Relaxed structures: CuInSn2

One point defect at a time was put into CuInSn2: Cu vacancy; Sn-on-Cu antisite; In vacancy. The perfect cell has 32 atoms. Its lattice was held, and the atoms relaxed.

CuInSn2 (P4/mmm), relaxed in r2SCAN:
{"group": "P4/mmm", "cell": {"a": 3.214, "c": 8.819}, "sites": [["Cu", "1a", 0, 0, 0], ["In", "1b", 0, 0, 0.5], ["Sn", "2h", 0.5, 0.5, 0.1969]]}

CuInSn2 (P4/mmm), relaxed in PBEsol:
{"group": "P4/mmm", "cell": {"a": 3.2, "c": 8.621}, "sites": [["Cu", "1a", 0, 0, 0], ["In", "1b", 0, 0, 0.5], ["Sn", "2h", 0.5, 0.5, 0.2002]]}

CuInSn2 (P4/mmm), relaxed in r2SCAN+D3(BJ):
{"group": "P4/mmm", "cell": {"a": 3.194, "c": 8.69}, "sites": [["Cu", "1a", 0, 0, 0], ["In", "1b", 0, 0, 0.5], ["Sn", "2h", 0.5, 0.5, 0.1992]]}

A neutral Cu vacancy in CuInSn2 (P4/mmm), 32-atom cell, relaxed in r2SCAN:
{"group": "I4/mmm", "cell": {"a": 9.09, "c": 17.638}, "sites": [["Cu", "2b", 0, 0, 0.5], ["Cu", "4c", 0, 0.5, 0], ["Cu", "8h", 0.2488, 0.2488, 0.5], ["In", "4d", 0, 0.5, 0.25], ["In", "4e", 0, 0, 0.2518], ["In", "8f", 0.25, 0.25, 0.25], ["Sn", "16n", 0, 0.247, 0.0955], ["Sn", "16n", 0, 0.2521, 0.4013]]}

A neutral Cu vacancy in CuInSn2 (P4/mmm), 32-atom cell, relaxed in PBEsol:
{"group": "I4/mmm", "cell": {"a": 9.051, "c": 17.241}, "sites": [["Cu", "2b", 0, 0, 0.5], ["Cu", "4c", 0, 0.5, 0], ["Cu", "8h", 0.249, 0.249, 0.5], ["In", "4d", 0, 0.5, 0.25], ["In", "4e", 0, 0, 0.2504], ["In", "8f", 0.25, 0.25, 0.25], ["Sn", "16n", 0, 0.2468, 0.0976], ["Sn", "16n", 0, 0.2517, 0.3998]]}

A neutral Cu vacancy in CuInSn2 (P4/mmm), 32-atom cell, relaxed in r2SCAN+D3(BJ):
{"group": "I4/mmm", "cell": {"a": 9.035, "c": 17.381}, "sites": [["Cu", "2b", 0, 0, 0.5], ["Cu", "4c", 0, 0.5, 0], ["Cu", "8h", 0.2484, 0.2484, 0.5], ["In", "4d", 0, 0.5, 0.25], ["In", "4e", 0, 0, 0.251], ["In", "8f", 0.25, 0.25, 0.25], ["Sn", "16n", 0, 0.2466, 0.0966], ["Sn", "16n", 0, 0.2521, 0.4001]]}

A neutral Sn-on-Cu antisite in CuInSn2 (P4/mmm), 32-atom cell, relaxed in r2SCAN:
{"group": "I4/mmm", "cell": {"a": 9.09, "c": 17.638}, "sites": [["Cu", "2b", 0, 0, 0.5], ["Cu", "4c", 0, 0.5, 0], ["Cu", "8h", 0.249, 0.249, 0], ["In", "4d", 0, 0.5, 0.25], ["In", "4e", 0, 0, 0.2484], ["In", "8f", 0.25, 0.25, 0.25], ["Sn", "2a", 0, 0, 0], ["Sn", "16n", 0, 0.2461, 0.4025], ["Sn", "16n", 0, 0.2682, 0.1076]]}

A neutral Sn-on-Cu antisite in CuInSn2 (P4/mmm), 32-atom cell, relaxed in PBEsol:
{"group": "I4/mmm", "cell": {"a": 9.051, "c": 17.241}, "sites": [["Cu", "2b", 0, 0, 0.5], ["Cu", "4c", 0, 0.5, 0], ["Cu", "8h", 0.2476, 0.2476, 0], ["In", "4d", 0, 0.5, 0.25], ["In", "4e", 0, 0, 0.2479], ["In", "8f", 0.25, 0.25, 0.25], ["Sn", "2a", 0, 0, 0], ["Sn", "16n", 0, 0.2457, 0.4008], ["Sn", "16n", 0, 0.2673, 0.1084]]}

A neutral Sn-on-Cu antisite in CuInSn2 (P4/mmm), 32-atom cell, relaxed in r2SCAN+D3(BJ):
{"group": "I4/mmm", "cell": {"a": 9.035, "c": 17.381}, "sites": [["Cu", "2b", 0, 0, 0.5], ["Cu", "4c", 0, 0.5, 0], ["Cu", "8h", 0.2492, 0.2492, 0], ["In", "4d", 0, 0.5, 0.25], ["In", "4e", 0, 0, 0.2481], ["In", "8f", 0.25, 0.25, 0.25], ["Sn", "2a", 0, 0, 0], ["Sn", "16n", 0, 0.246, 0.4011], ["Sn", "16n", 0, 0.2678, 0.1085]]}

A neutral In vacancy in CuInSn2 (P4/mmm), 32-atom cell, relaxed in r2SCAN:
{"group": "I4/mmm", "cell": {"a": 9.09, "c": 17.638}, "sites": [["Cu", "4d", 0, 0.5, 0.25], ["Cu", "4e", 0, 0, 0.2503], ["Cu", "8f", 0.25, 0.25, 0.25], ["In", "2b", 0, 0, 0.5], ["In", "4c", 0, 0.5, 0], ["In", "8h", 0.2332, 0.2332, 0], ["Sn", "16n", 0, 0.2479, 0.1512], ["Sn", "16n", 0, 0.2495, 0.3495]]}

A neutral In vacancy in CuInSn2 (P4/mmm), 32-atom cell, relaxed in PBEsol:
{"group": "I4/mmm", "cell": {"a": 9.051, "c": 17.241}, "sites": [["Cu", "4d", 0, 0.5, 0.25], ["Cu", "4e", 0, 0, 0.2507], ["Cu", "8f", 0.25, 0.25, 0.25], ["In", "2b", 0, 0, 0.5], ["In", "4c", 0, 0.5, 0], ["In", "8h", 0.2361, 0.2361, 0], ["Sn", "16n", 0, 0.2481, 0.1499], ["Sn", "16n", 0, 0.2497, 0.3511]]}

A neutral In vacancy in CuInSn2 (P4/mmm), 32-atom cell, relaxed in r2SCAN+D3(BJ):
{"group": "I4/mmm", "cell": {"a": 9.035, "c": 17.381}, "sites": [["Cu", "4d", 0, 0.5, 0.25], ["Cu", "4e", 0, 0, 0.2507], ["Cu", "8f", 0.25, 0.25, 0.25], ["In", "2b", 0, 0, 0.5], ["In", "4c", 0, 0.5, 0], ["In", "8h", 0.2318, 0.2318, 0], ["Sn", "16n", 0, 0.2477, 0.1503], ["Sn", "16n", 0, 0.2495, 0.3511]]}
